Relaxed structures: CdZnO2

Biaxial strain was applied to CdZnO2 in the (100) plane. Positive strain is tensile. Indices refer to the conventional cell of the ordered crystal (P-4m2). The atoms and the rest of the lattice relaxed, so that the only stress is the imposed one.

CdZnO2 (P-4m2), -1% biaxial strain in the (100) plane, relaxed in PBE (VASP):
{"group": "Pmm2", "cell": {"a": 3.39, "b": 3.461, "c": 4.918}, "sites": [["Cd", "1a", 0, 0, 0.0025], ["O", "1b", 0, 0.5, 0.2828], ["O", "1c", 0.5, 0, 0.7125], ["Zn", "1d", 0.5, 0.5, 0.5021]]}

CdZnO2 (P-4m2), -0.5% biaxial strain in the (100) plane, relaxed in PBE (VASP):
{"group": "Pmm2", "cell": {"a": 3.407, "b": 3.442, "c": 4.943}, "sites": [["Cd", "1a", 0, 0, 0.0012], ["O", "1b", 0, 0.5, 0.2838], ["O", "1c", 0.5, 0, 0.714], ["Zn", "1d", 0.5, 0.5, 0.501]]}

CdZnO2 (P-4m2), +0.5% biaxial strain in the (100) plane, relaxed in PBE (VASP):
{"group": "Pmm2", "cell": {"a": 3.406, "b": 3.441, "c": 4.993}, "sites": [["Cd", "1a", 0, 0, 0.0012], ["O", "1b", 0, 0.5, 0.2834], ["O", "1c", 0.5, 0, 0.7145], ["Zn", "1d", 0.5, 0.5, 0.501]]}

CdZnO2 (P-4m2), +1% biaxial strain in the (100) plane, relaxed in PBE (VASP):
{"group": "Pmm2", "cell": {"a": 3.389, "b": 3.458, "c": 5.018}, "sites": [["Cd", "1a", 0, 0, 0.0023], ["O", "1b", 0, 0.5, 0.2821], ["O", "1c", 0.5, 0, 0.7137], ["Zn", "1d", 0.5, 0.5, 0.5018]]}

CdZnO2 (P-4m2), +1% biaxial strain in the (100) plane, other dimensions held, relaxed in PBE (VASP):
{"group": "Pmm2", "cell": {"a": 3.424, "b": 3.458, "c": 5.018}, "sites": [["Cd", "1a", 0, 0, 0.0011], ["O", "1b", 0, 0.5, 0.2832], ["O", "1c", 0.5, 0, 0.7148], ["Zn", "1d", 0.5, 0.5, 0.5009]]}
